Relaxed structures: PbMgSnTe3

In PbMgSnTe3, every Te atom was replaced by S or Se. Each began in the structure of PbMgSnTe3, and the atoms and the lattice relaxed within its symmetry.

PbMgSnTe3 (Imm2), relaxed in LDA (GPAW):
{"group": "Imm2", "cell": {"a": 4.351, "b": 6.215, "c": 13.003}, "sites": [["Mg", "2b", 0, 0.5, 0.3346], ["Pb", "2b", 0, 0.5, 0.0022], ["Sn", "2b", 0, 0.5, 0.6654], ["Te", "2a", 0, 0, 0.3287], ["Te", "2a", 0, 0, 0.6817], ["Te", "2a", 0, 0, 0.9873]]}

PbMgSnTe3 (Imm2), relaxed in revTPSS (VASP):
{"group": "Imm2", "cell": {"a": 4.419, "b": 6.324, "c": 13.252}, "sites": [["Mg", "2b", 0, 0.5, 0.3348], ["Pb", "2b", 0, 0.5, 0.0025], ["Sn", "2b", 0, 0.5, 0.6657], ["Te", "2a", 0, 0, 0.3283], ["Te", "2a", 0, 0, 0.6824], ["Te", "2a", 0, 0, 0.9864]]}

PbMgSnTe3 (Imm2), relaxed in mBEEF (VASP):
{"group": "Imm2", "cell": {"a": 4.41, "b": 6.331, "c": 13.264}, "sites": [["Mg", "2b", 0, 0.5, 0.335], ["Pb", "2b", 0, 0.5, 0.0016], ["Sn", "2b", 0, 0.5, 0.668], ["Te", "2a", 0, 0, 0.3283], ["Te", "2a", 0, 0, 0.6825], ["Te", "2a", 0, 0, 0.9846]]}

PbMgSnTe3 (Imm2), relaxed in HISS (our DFT code):
{"group": "Imm2", "cell": {"a": 4.419, "b": 6.337, "c": 13.299}, "sites": [["Mg", "2b", 0, 0.5, 0.3357], ["Pb", "2b", 0, 0.5, 0.0025], ["Sn", "2b", 0, 0.5, 0.6682], ["Te", "2a", 0, 0, 0.3277], ["Te", "2a", 0, 0, 0.6813], ["Te", "2a", 0, 0, 0.9845]]}

PbMgSnTe3 (Imm2), relaxed in AM05 (SIESTA):
{"group": "Imm2", "cell": {"a": 4.43, "b": 6.323, "c": 13.262}, "sites": [["Mg", "2b", 0, 0.5, 0.3346], ["Pb", "2b", 0, 0.5, 0.0024], ["Sn", "2b", 0, 0.5, 0.6656], ["Te", "2a", 0, 0, 0.3286], ["Te", "2a", 0, 0, 0.6818], ["Te", "2a", 0, 0, 0.9871]]}

PbMgSnS3 (Imm2), unstable to distortion according to a learned potential, relaxed in r2SCAN (our DFT code):
{"group": "Imm2", "cell": {"a": 3.935, "b": 5.755, "c": 12.321}, "sites": [["Mg", "2b", 0, 0.5, 0.3356], ["Pb", "2b", 0, 0.5, 0.0047], ["S", "2a", 0, 0, 0.3264], ["S", "2a", 0, 0, 0.6885], ["S", "2a", 0, 0, 0.9717], ["Sn", "2b", 0, 0.5, 0.6731]]}

PbMgSnS3 (Imm2), unstable to distortion according to a learned potential, relaxed in PBEsol (our DFT code):
{"group": "Imm2", "cell": {"a": 3.924, "b": 5.71, "c": 12.077}, "sites": [["Mg", "2b", 0, 0.5, 0.3348], ["Pb", "2b", 0, 0.5, 0.003], ["S", "2a", 0, 0, 0.3277], ["S", "2a", 0, 0, 0.6889], ["S", "2a", 0, 0, 0.9768], ["Sn", "2b", 0, 0.5, 0.6689]]}

PbMgSnS3 (Imm2), unstable to distortion according to a learned potential, relaxed in revTPSS (VASP):
{"group": "Imm2", "cell": {"a": 3.929, "b": 5.745, "c": 12.223}, "sites": [["Mg", "2b", 0, 0.5, 0.3349], ["Pb", "2b", 0, 0.5, 0.0039], ["S", "2a", 0, 0, 0.3276], ["S", "2a", 0, 0, 0.6896], ["S", "2a", 0, 0, 0.9749], ["Sn", "2b", 0, 0.5, 0.6691]]}

PbMgSnS3 (Imm2), unstable to distortion according to a learned potential, relaxed in mBEEF (VASP):
{"group": "Imm2", "cell": {"a": 3.928, "b": 5.756, "c": 12.348}, "sites": [["Mg", "2b", 0, 0.5, 0.3358], ["Pb", "2b", 0, 0.5, 0.0047], ["S", "2a", 0, 0, 0.3264], ["S", "2a", 0, 0, 0.6883], ["S", "2a", 0, 0, 0.9699], ["Sn", "2b", 0, 0.5, 0.6749]]}

PbMgSnS3 (Imm2), unstable to distortion according to a learned potential, relaxed in HSE06 (VASP):
{"group": "Imm2", "cell": {"a": 3.932, "b": 5.75, "c": 12.264}, "sites": [["Mg", "2b", 0, 0.5, 0.3355], ["Pb", "2b", 0, 0.5, 0.0038], ["S", "2a", 0, 0, 0.3269], ["S", "2a", 0, 0, 0.6887], ["S", "2a", 0, 0, 0.9725], ["Sn", "2b", 0, 0.5, 0.6725]]}

PbMgSnS3 (Imm2), unstable to distortion according to a learned potential, relaxed in AM05 (SIESTA):
{"group": "Imm2", "cell": {"a": 3.962, "b": 5.753, "c": 12.166}, "sites": [["Mg", "2b", 0, 0.5, 0.3348], ["Pb", "2b", 0, 0.5, 0.003], ["S", "2a", 0, 0, 0.3278], ["S", "2a", 0, 0, 0.689], ["S", "2a", 0, 0, 0.977], ["Sn", "2b", 0, 0.5, 0.6683]]}

PbMgSnSe3 (Imm2), relaxed in LDA (GPAW):
{"group": "Imm2", "cell": {"a": 4.065, "b": 5.873, "c": 12.323}, "sites": [["Mg", "2b", 0, 0.5, 0.3346], ["Pb", "2b", 0, 0.5, 0.0026], ["Se", "2a", 0, 0, 0.3284], ["Se", "2a", 0, 0, 0.6862], ["Se", "2a", 0, 0, 0.9812], ["Sn", "2b", 0, 0.5, 0.6669]]}

PbMgSnSe3 (Imm2), relaxed in revTPSS (VASP):
{"group": "Imm2", "cell": {"a": 4.114, "b": 5.967, "c": 12.581}, "sites": [["Mg", "2b", 0, 0.5, 0.3348], ["Pb", "2b", 0, 0.5, 0.0034], ["Se", "2a", 0, 0, 0.3282], ["Se", "2a", 0, 0, 0.6868], ["Se", "2a", 0, 0, 0.9796], ["Sn", "2b", 0, 0.5, 0.6672]]}

PbMgSnSe3 (Imm2), relaxed in mBEEF (VASP):
{"group": "Imm2", "cell": {"a": 4.116, "b": 5.985, "c": 12.651}, "sites": [["Mg", "2b", 0, 0.5, 0.3355], ["Pb", "2b", 0, 0.5, 0.0032], ["Se", "2a", 0, 0, 0.3275], ["Se", "2a", 0, 0, 0.6866], ["Se", "2a", 0, 0, 0.9762], ["Sn", "2b", 0, 0.5, 0.6709]]}

PbMgSnSe3 (Imm2), relaxed in HISS (our DFT code):
{"group": "Imm2", "cell": {"a": 4.114, "b": 5.97, "c": 12.628}, "sites": [["Mg", "2b", 0, 0.5, 0.3359], ["Pb", "2b", 0, 0.5, 0.0035], ["Se", "2a", 0, 0, 0.3272], ["Se", "2a", 0, 0, 0.6852], ["Se", "2a", 0, 0, 0.9771], ["Sn", "2b", 0, 0.5, 0.6712]]}

PbMgSnSe3 (Imm2), relaxed in HSE06 (VASP):
{"group": "Imm2", "cell": {"a": 4.119, "b": 5.981, "c": 12.621}, "sites": [["Mg", "2b", 0, 0.5, 0.3353], ["Pb", "2b", 0, 0.5, 0.0031], ["Se", "2a", 0, 0, 0.3277], ["Se", "2a", 0, 0, 0.6865], ["Se", "2a", 0, 0, 0.9778], ["Sn", "2b", 0, 0.5, 0.6696]]}

PbMgSnSe3 (Imm2), relaxed in AM05 (SIESTA):
{"group": "Imm2", "cell": {"a": 4.142, "b": 5.98, "c": 12.604}, "sites": [["Mg", "2b", 0, 0.5, 0.3346], ["Pb", "2b", 0, 0.5, 0.0032], ["Se", "2a", 0, 0, 0.3285], ["Se", "2a", 0, 0, 0.6866], ["Se", "2a", 0, 0, 0.9802], ["Sn", "2b", 0, 0.5, 0.6669]]}
